Relaxed structures: Ba2SrO3

In Ba2SrO3, every Ba atom was replaced by Mg, Ca or Cd. Each began in the structure of Ba2SrO3, and the atoms and the lattice relaxed within its symmetry.

Ba2SrO3 (P-3m1), relaxed in LDA (Quantum ESPRESSO):
{"group": "P-3m1", "cell": {"a": 3.759, "c": 9.267}, "sites": [["Ba", "2d", "1/3", "2/3", 0.3259], ["O", "1b", 0, 0, 0.5], ["O", "2d", "1/3", "2/3", 0.8481], ["Sr", "1a", 0, 0, 0]]}

Ba2SrO3 (P-3m1), relaxed in mBEEF (VASP):
{"group": "P-3m1", "cell": {"a": 3.84, "c": 9.444}, "sites": [["Ba", "2d", "1/3", "2/3", 0.3272], ["O", "1b", 0, 0, 0.5], ["O", "2d", "1/3", "2/3", 0.8453], ["Sr", "1a", 0, 0, 0]]}

Mg2SrO3 (P-3m1), relaxed in PBEsol (VASP):
{"group": "P-3m1", "cell": {"a": 3.196, "c": 7.92}, "sites": [["Mg", "2d", "1/3", "2/3", 0.3507], ["O", "1b", 0, 0, 0.5], ["O", "2d", "1/3", "2/3", 0.7971], ["Sr", "1a", 0, 0, 0]]}

Mg2SrO3 (P-3m1), relaxed in LDA (Quantum ESPRESSO):
{"group": "P-3m1", "cell": {"a": 3.154, "c": 7.833}, "sites": [["Mg", "2d", "1/3", "2/3", 0.3508], ["O", "1b", 0, 0, 0.5], ["O", "2d", "1/3", "2/3", 0.7968], ["Sr", "1a", 0, 0, 0]]}

Mg2SrO3 (P-3m1), relaxed in mBEEF (VASP):
{"group": "P-3m1", "cell": {"a": 3.197, "c": 7.947}, "sites": [["Mg", "2d", "1/3", "2/3", 0.3516], ["O", "1b", 0, 0, 0.5], ["O", "2d", "1/3", "2/3", 0.7956], ["Sr", "1a", 0, 0, 0]]}

Ca2SrO3 (P-3m1), relaxed in LDA (Quantum ESPRESSO):
{"group": "P-3m1", "cell": {"a": 3.411, "c": 8.38}, "sites": [["Ca", "2d", "1/3", "2/3", 0.3403], ["O", "1b", 0, 0, 0.5], ["O", "2d", "1/3", "2/3", 0.8194], ["Sr", "1a", 0, 0, 0]]}

Ca2SrO3 (P-3m1), relaxed in mBEEF (VASP):
{"group": "P-3m1", "cell": {"a": 3.511, "c": 8.623}, "sites": [["Ca", "2d", "1/3", "2/3", 0.3394], ["O", "1b", 0, 0, 0.5], ["O", "2d", "1/3", "2/3", 0.8213], ["Sr", "1a", 0, 0, 0]]}

Cd2SrO3 (P-3m1), relaxed in mBEEF (VASP):
{"group": "P-3m1", "cell": {"a": 3.492, "c": 8.306}, "sites": [["Cd", "2d", "1/3", "2/3", 0.3413], ["O", "1b", 0, 0, 0.5], ["O", "2d", "1/3", "2/3", 0.8204], ["Sr", "1a", 0, 0, 0]]}
